Relaxed structures: HfTaCN

In HfTaCN, one C atom in 9 was replaced by B, O or Si. All runs used one cell of 36 atoms, in which the atoms and the lattice relaxed.

HfTaCN (P3m1), relaxed in r2SCAN:
{"group": "P3m1", "cell": {"a": 3.109, "c": 5.438}, "sites": [["C", "1a", 0, 0, 0.4924], ["Hf", "1c", "2/3", "1/3", 0.7421], ["N", "1a", 0, 0, 0.0069], ["Ta", "1b", "1/3", "2/3", 0.2587]]}

HfTaCN (P3m1), relaxed in r2SCAN+rVV10:
{"group": "P3m1", "cell": {"a": 3.102, "c": 5.426}, "sites": [["C", "1a", 0, 0, 0.4925], ["Hf", "1c", "2/3", "1/3", 0.7424], ["N", "1a", 0, 0, 0.0068], ["Ta", "1b", "1/3", "2/3", 0.2583]]}

HfTaCN (P3m1), relaxed in HSE06:
{"group": "P3m1", "cell": {"a": 3.106, "c": 5.417}, "sites": [["C", "1a", 0, 0, 0.4922], ["Hf", "1c", "2/3", "1/3", 0.7422], ["N", "1a", 0, 0, 0.0073], ["Ta", "1b", "1/3", "2/3", 0.2583]]}

B substituting for C in HfTaCN (P3m1), 1 in 9, relaxed in r2SCAN:
{"group": "R3m", "cell": {"a": 9.357, "c": 16.313}, "sites": [["B", "3a", 0, 0, 0.8366], ["C", "3a", 0, 0, 0.1693], ["C", "3a", 0, 0, 0.5021], ["C", "18c", 0.0003, 0.3348, 0.836], ["Hf", "9b", 0.2212, 0.4424, 0.4194], ["Hf", "9b", 0.2222, 0.4444, 0.7524], ["Hf", "9b", 0.2222, 0.1111, 0.4194], ["N", "3a", 0, 0, 0.3312], ["N", "3a", 0, 0, 0.6628], ["N", "3a", 0, 0, 0.9977], ["N", "18c", 0.0005, 0.3327, 0.6645], ["Ta", "9b", 0.1072, 0.5536, 0.5804], ["Ta", "9b", 0.1107, 0.2213, 0.5804], ["Ta", "9b", 0.1111, 0.2221, 0.2471]]}

B substituting for C in HfTaCN (P3m1), 1 in 9, relaxed in PBEsol:
{"group": "R3m", "cell": {"a": 9.314, "c": 16.194}, "sites": [["B", "3a", 0, 0, 0.8366], ["C", "3a", 0, 0, 0.1695], ["C", "3a", 0, 0, 0.5023], ["C", "18c", 0.0002, 0.3347, 0.8362], ["Hf", "9b", 0.221, 0.442, 0.4187], ["Hf", "9b", 0.2222, 0.1111, 0.0853], ["Hf", "9b", 0.2222, 0.1111, 0.4189], ["N", "3a", 0, 0, 0.3309], ["N", "3a", 0, 0, 0.6629], ["N", "3a", 0, 0, 0.997], ["N", "18c", 0.0003, 0.3327, 0.6642], ["Ta", "9b", 0.1071, 0.5536, 0.5812], ["Ta", "9b", 0.1107, 0.2215, 0.581], ["Ta", "9b", 0.1111, 0.2221, 0.2477]]}

B substituting for C in HfTaCN (P3m1), 1 in 9, relaxed in r2SCAN+rVV10:
{"group": "R3m", "cell": {"a": 9.336, "c": 16.278}, "sites": [["B", "3a", 0, 0, 0.8365], ["C", "3a", 0, 0, 0.1693], ["C", "3a", 0, 0, 0.5021], ["C", "18c", 0.0002, 0.3348, 0.836], ["Hf", "9b", 0.2212, 0.4424, 0.4192], ["Hf", "9b", 0.2222, 0.4444, 0.7523], ["Hf", "9b", 0.2222, 0.1111, 0.4193], ["N", "3a", 0, 0, 0.3312], ["N", "3a", 0, 0, 0.6629], ["N", "3a", 0, 0, 0.9977], ["N", "18c", 0.0005, 0.3327, 0.6645], ["Ta", "9b", 0.1073, 0.5536, 0.5806], ["Ta", "9b", 0.1107, 0.2214, 0.5805], ["Ta", "9b", 0.1111, 0.2221, 0.2472]]}

B substituting for C in HfTaCN (P3m1), 1 in 9, relaxed in HSE06:
{"group": "R3m", "cell": {"a": 9.348, "c": 16.254}, "sites": [["B", "3a", 0, 0, 0.8367], ["C", "3a", 0, 0, 0.1695], ["C", "3a", 0, 0, 0.5021], ["C", "18c", 0.0002, 0.3347, 0.8361], ["Hf", "9b", 0.2212, 0.4425, 0.4193], ["Hf", "9b", 0.2222, 0.4444, 0.7524], ["Hf", "9b", 0.2222, 0.4444, 0.0861], ["N", "3a", 0, 0, 0.331], ["N", "3a", 0, 0, 0.6625], ["N", "3a", 0, 0, 0.9976], ["N", "18c", 0.0003, 0.3327, 0.6644], ["Ta", "9b", 0.107, 0.5535, 0.5806], ["Ta", "9b", 0.1106, 0.2213, 0.5804], ["Ta", "9b", 0.1111, 0.2221, 0.2471]]}

O substituting for C in HfTaCN (P3m1), 1 in 9, relaxed in r2SCAN:
{"group": "R3m", "cell": {"a": 9.307, "c": 16.354}, "sites": [["C", "3a", 0, 0, 0.169], ["C", "3a", 0, 0, 0.5045], ["C", "18c", 0.0004, 0.3308, 0.8361], ["Hf", "9b", 0.22, 0.4399, 0.4142], ["Hf", "9b", 0.2203, 0.1102, 0.4198], ["Hf", "9b", 0.2217, 0.4433, 0.7527], ["N", "3a", 0, 0, 0.3312], ["N", "3a", 0, 0, 0.6675], ["N", "3a", 0, 0, 0.9944], ["N", "18c", 0.003, 0.3353, 0.9976], ["O", "3a", 0, 0, 0.8341], ["Ta", "9b", 0.107, 0.5535, 0.5847], ["Ta", "9b", 0.1079, 0.5539, 0.2474], ["Ta", "9b", 0.1105, 0.2209, 0.2469]]}

O substituting for C in HfTaCN (P3m1), 1 in 9, relaxed in PBEsol:
{"group": "R3m", "cell": {"a": 9.267, "c": 16.229}, "sites": [["C", "3a", 0, 0, 0.1691], ["C", "3a", 0, 0, 0.5045], ["C", "18c", 0.0003, 0.331, 0.8362], ["Hf", "9b", 0.2199, 0.4399, 0.4142], ["Hf", "9b", 0.2206, 0.1103, 0.4194], ["Hf", "9b", 0.2219, 0.4437, 0.7523], ["N", "3a", 0, 0, 0.3309], ["N", "3a", 0, 0, 0.6671], ["N", "3a", 0, 0, 0.9943], ["N", "18c", 0.0028, 0.3352, 0.9974], ["O", "3a", 0, 0, 0.8347], ["Ta", "9b", 0.1073, 0.5537, 0.5848], ["Ta", "9b", 0.1083, 0.5542, 0.2479], ["Ta", "9b", 0.1106, 0.2212, 0.2473]]}

O substituting for C in HfTaCN (P3m1), 1 in 9, relaxed in r2SCAN+rVV10:
{"group": "R3m", "cell": {"a": 9.287, "c": 16.315}, "sites": [["C", "3a", 0, 0, 0.1689], ["C", "3a", 0, 0, 0.5044], ["C", "18c", 0.0004, 0.3308, 0.8361], ["Hf", "9b", 0.22, 0.4401, 0.4143], ["Hf", "9b", 0.2204, 0.1102, 0.4197], ["Hf", "9b", 0.2217, 0.4434, 0.7526], ["N", "3a", 0, 0, 0.3312], ["N", "3a", 0, 0, 0.6674], ["N", "3a", 0, 0, 0.9945], ["N", "18c", 0.0029, 0.3353, 0.9977], ["O", "3a", 0, 0, 0.8342], ["Ta", "9b", 0.1072, 0.5536, 0.5846], ["Ta", "9b", 0.108, 0.554, 0.2475], ["Ta", "9b", 0.1105, 0.221, 0.247]]}

O substituting for C in HfTaCN (P3m1), 1 in 9, relaxed in HSE06:
{"group": "R3m", "cell": {"a": 9.299, "c": 16.283}, "sites": [["C", "3a", 0, 0, 0.1692], ["C", "3a", 0, 0, 0.5045], ["C", "18c", 0.0004, 0.3308, 0.8362], ["Hf", "9b", 0.2199, 0.4399, 0.4141], ["Hf", "9b", 0.2204, 0.1102, 0.4197], ["Hf", "9b", 0.2217, 0.4434, 0.7526], ["N", "3a", 0, 0, 0.3312], ["N", "3a", 0, 0, 0.6673], ["N", "3a", 0, 0, 0.9943], ["N", "18c", 0.003, 0.3353, 0.9975], ["O", "3a", 0, 0, 0.8343], ["Ta", "9b", 0.1071, 0.5536, 0.5848], ["Ta", "9b", 0.1079, 0.5539, 0.2476], ["Ta", "9b", 0.1105, 0.221, 0.247]]}

Si substituting for C in HfTaCN (P3m1), 1 in 9, relaxed in r2SCAN:
{"group": "R3m", "cell": {"a": 9.429, "c": 16.449}, "sites": [["C", "3a", 0, 0, 0.1697], ["C", "3a", 0, 0, 0.5021], ["C", "18c", 0.0011, 0.3367, 0.8359], ["Hf", "9b", 0.216, 0.432, 0.4139], ["Hf", "9b", 0.221, 0.1105, 0.4205], ["Hf", "9b", 0.2215, 0.1108, 0.0859], ["N", "3a", 0, 0, 0.3317], ["N", "3a", 0, 0, 0.66], ["N", "3a", 0, 0, 0.9994], ["N", "18c", 0.0021, 0.3342, 0.3312], ["Si", "3a", 0, 0, 0.8397], ["Ta", "9b", 0.09, 0.545, 0.5848], ["Ta", "9b", 0.1104, 0.2208, 0.2467], ["Ta", "9b", 0.1105, 0.2211, 0.5798]]}

Si substituting for C in HfTaCN (P3m1), 1 in 9, relaxed in PBEsol:
{"group": "R3m", "cell": {"a": 9.389, "c": 16.318}, "sites": [["C", "3a", 0, 0, 0.1698], ["C", "3a", 0, 0, 0.5023], ["C", "18c", 0.0009, 0.3363, 0.8361], ["Hf", "9b", 0.2157, 0.4315, 0.4132], ["Hf", "9b", 0.221, 0.1105, 0.42], ["Hf", "9b", 0.2217, 0.1109, 0.0855], ["N", "3a", 0, 0, 0.3313], ["N", "3a", 0, 0, 0.6603], ["N", "3a", 0, 0, 0.9978], ["N", "18c", 0.0021, 0.3341, 0.3309], ["Si", "3a", 0, 0, 0.8392], ["Ta", "9b", 0.0907, 0.5453, 0.5859], ["Ta", "9b", 0.1105, 0.221, 0.2473], ["Ta", "9b", 0.1107, 0.2214, 0.5805]]}

Si substituting for C in HfTaCN (P3m1), 1 in 9, relaxed in r2SCAN+rVV10:
{"group": "R3m", "cell": {"a": 9.409, "c": 16.411}, "sites": [["C", "3a", 0, 0, 0.1697], ["C", "3a", 0, 0, 0.5021], ["C", "18c", 0.001, 0.3366, 0.8359], ["Hf", "9b", 0.216, 0.432, 0.4138], ["Hf", "9b", 0.221, 0.1105, 0.4203], ["Hf", "9b", 0.2216, 0.1108, 0.0858], ["N", "3a", 0, 0, 0.3317], ["N", "3a", 0, 0, 0.6602], ["N", "3a", 0, 0, 0.9993], ["N", "18c", 0.0021, 0.3343, 0.3312], ["Si", "3a", 0, 0, 0.8396], ["Ta", "9b", 0.0904, 0.5452, 0.585], ["Ta", "9b", 0.1104, 0.2209, 0.2469], ["Ta", "9b", 0.1106, 0.2212, 0.5799]]}

Si substituting for C in HfTaCN (P3m1), 1 in 9, relaxed in HSE06:
{"group": "R3m", "cell": {"a": 9.421, "c": 16.383}, "sites": [["C", "3a", 0, 0, 0.1697], ["C", "3a", 0, 0, 0.5021], ["C", "18c", 0.0012, 0.3366, 0.836], ["Hf", "9b", 0.2162, 0.4324, 0.4138], ["Hf", "9b", 0.221, 0.1105, 0.4205], ["Hf", "9b", 0.2217, 0.1108, 0.0858], ["N", "3a", 0, 0, 0.3315], ["N", "3a", 0, 0, 0.6597], ["N", "3a", 0, 0, 0.9989], ["N", "18c", 0.0023, 0.334, 0.3311], ["Si", "3a", 0, 0, 0.84], ["Ta", "9b", 0.0901, 0.545, 0.585], ["Ta", "9b", 0.1104, 0.2209, 0.2469], ["Ta", "9b", 0.1106, 0.2212, 0.58]]}
